Relaxed structures: HgBr2

One point defect at a time was put into HgBr2: Br vacancy; Br interstitial; Cu interstitial. The perfect cell has 27 atoms. Its lattice was held, and the atoms relaxed.

HgBr2 (P-3m1), relaxed in r2SCAN+D3(BJ) (VASP):
{"group": "P-3m1", "cell": {"a": 4.056, "c": 6.261}, "sites": [["Br", "2d", "1/3", "2/3", 0.2542], ["Hg", "1a", 0, 0, 0]]}

A neutral Br vacancy in HgBr2 (P-3m1), 27-atom cell, relaxed in r2SCAN+D3(BJ) (VASP):
{"group": "R3m", "cell": {"a": 12.168, "c": 18.784}, "sites": [["Br", "3a", 0, 0, 0.2049], ["Br", "3a", 0, 0, 0.5391], ["Br", "9b", 0.1062, 0.2124, 0.3647], ["Br", "9b", 0.1091, 0.2182, 0.7041], ["Br", "9b", 0.1108, 0.2216, 0.0356], ["Br", "18c", 0.002, 0.3339, 0.5392], ["Hg", "9b", 0.2163, 0.4326, 0.4488], ["Hg", "9b", 0.2216, 0.1108, 0.4537], ["Hg", "9b", 0.2222, 0.4444, 0.7879]]}

A neutral Br vacancy in HgBr2 (P-3m1), 27-atom cell, relaxed in rev-vdW-DF2 (VASP):
{"group": "R3m", "cell": {"a": 12.243, "c": 18.591}, "sites": [["Br", "3a", 0, 0, 0.2062], ["Br", "3a", 0, 0, 0.5401], ["Br", "9b", 0.1065, 0.213, 0.3628], ["Br", "9b", 0.1086, 0.2172, 0.7032], ["Br", "9b", 0.1106, 0.2212, 0.0335], ["Br", "18c", 0.0003, 0.335, 0.2078], ["Hg", "9b", 0.2158, 0.4316, 0.4497], ["Hg", "9b", 0.2218, 0.1109, 0.4531], ["Hg", "9b", 0.2222, 0.4444, 0.7877]]}

A neutral Br interstitial in HgBr2 (P-3m1), 27-atom cell, relaxed in r2SCAN+D3(BJ) (VASP):
28
Lattice="7.0254 0 6.2615 3.5127 -6.0842 -6.2615 3.5127 6.0842 -6.2615" pbc="T T T"
Br 9.303 -0.157 -8.046
Br 5.818 1.113 -8.039
Br 5.756 -2.105 -7.901
Hg 7.165 3.985 -6.062
Hg 6.989 -4.04 -6.05
Hg 6.991 -0.163 -6.022
Br 11.62 -0.07 -4.982
Br 4.534 3.976 -4.816
Br 4.528 -4.137 -4.67
Br 8.262 -2.101 -4.71
Br 4.52 -0.077 -4.665
Br 8.25 1.965 -4.725
Br 2.531 -2.106 -2.091
Br 9.405 -4.153 -1.843
Br 6.025 -2.124 -1.822
Br 9.41 -0.025 -1.841
Br 2.281 0.757 -1.799
Br 5.781 1.995 -1.788
Br 9.549 3.993 -1.827
Hg 7.044 -4.193 -0.387
Hg 7.042 -0.016 -0.397
Hg 7.138 3.98 -0.439
Hg 10.489 -2.101 -0.153
Hg 10.593 1.917 -0.17
Br 8.121 -2.07 1.252
Br 8.1 2.003 1.274
Br 4.731 -0.07 1.527
Hg 7.077 -0.032 6.087

A neutral Br interstitial in HgBr2 (P-3m1), 27-atom cell, relaxed in rev-vdW-DF2 (VASP):
28
Lattice="7.0684 0 6.1971 3.5342 -6.1214 -6.1971 3.5342 6.1214 -6.1971" pbc="T T T"
Br 9.342 -0.134 -8.003
Br 5.836 1.123 -7.983
Br 5.818 -2.119 -7.85
Hg 7.043 -4.063 -5.972
Hg 7.042 -0.164 -5.958
Hg 7.204 4.009 -5.957
Br 11.687 -0.091 -4.921
Br 4.56 4.004 -4.718
Br 4.561 -4.142 -4.592
Br 8.347 -2.113 -4.634
Br 4.555 -0.091 -4.589
Br 8.316 1.965 -4.639
Br 2.527 -2.118 -2.071
Br 9.467 -4.177 -1.852
Br 9.472 -0.041 -1.851
Br 6.027 -2.118 -1.837
Br 2.291 0.762 -1.797
Br 5.803 2.017 -1.807
Br 9.618 4.012 -1.83
Hg 7.178 4.008 -0.466
Hg 7.08 -4.209 -0.403
Hg 7.081 -0.018 -0.407
Hg 10.563 -2.115 -0.165
Hg 10.653 1.923 -0.151
Br 8.159 -2.104 1.25
Br 8.148 2.002 1.273
Br 4.779 -0.064 1.554
Hg 7.117 -0.028 6.045

A neutral Cu interstitial in HgBr2 (P-3m1), 27-atom cell, spin-polarized, relaxed in r2SCAN+D3(BJ) (VASP):
{"group": "R3m", "cell": {"a": 12.168, "c": 18.784}, "sites": [["Br", "9b", 0.0739, 0.537, 0.1018], ["Br", "9b", 0.1052, 0.5526, 0.7615], ["Br", "9b", 0.1105, 0.2211, 0.7595], ["Br", "9b", 0.2164, 0.1082, 0.9269], ["Br", "9b", 0.2204, 0.1102, 0.5875], ["Br", "9b", 0.2211, 0.4421, 0.9214], ["Cu", "3a", 0, 0, 0.2639], ["Hg", "3a", 0, 0, 0.0179], ["Hg", "3a", 0, 0, 0.4035], ["Hg", "3a", 0, 0, 0.6759], ["Hg", "18c", 0.0002, 0.3315, 0.6736]]}

A neutral Cu interstitial in HgBr2 (P-3m1), 27-atom cell, spin-polarized, relaxed in rev-vdW-DF2 (VASP):
{"group": "R3m", "cell": {"a": 12.243, "c": 18.591}, "sites": [["Br", "9b", 0.0764, 0.5382, 0.1037], ["Br", "9b", 0.1045, 0.5523, 0.7632], ["Br", "9b", 0.1106, 0.2213, 0.7615], ["Br", "9b", 0.2155, 0.1077, 0.9254], ["Br", "9b", 0.2207, 0.1104, 0.5867], ["Br", "9b", 0.2209, 0.4418, 0.9194], ["Cu", "3a", 0, 0, 0.2597], ["Hg", "3a", 0, 0, 0.0184], ["Hg", "3a", 0, 0, 0.4021], ["Hg", "3a", 0, 0, 0.6765], ["Hg", "18c", 0.0006, 0.3318, 0.6737]]}
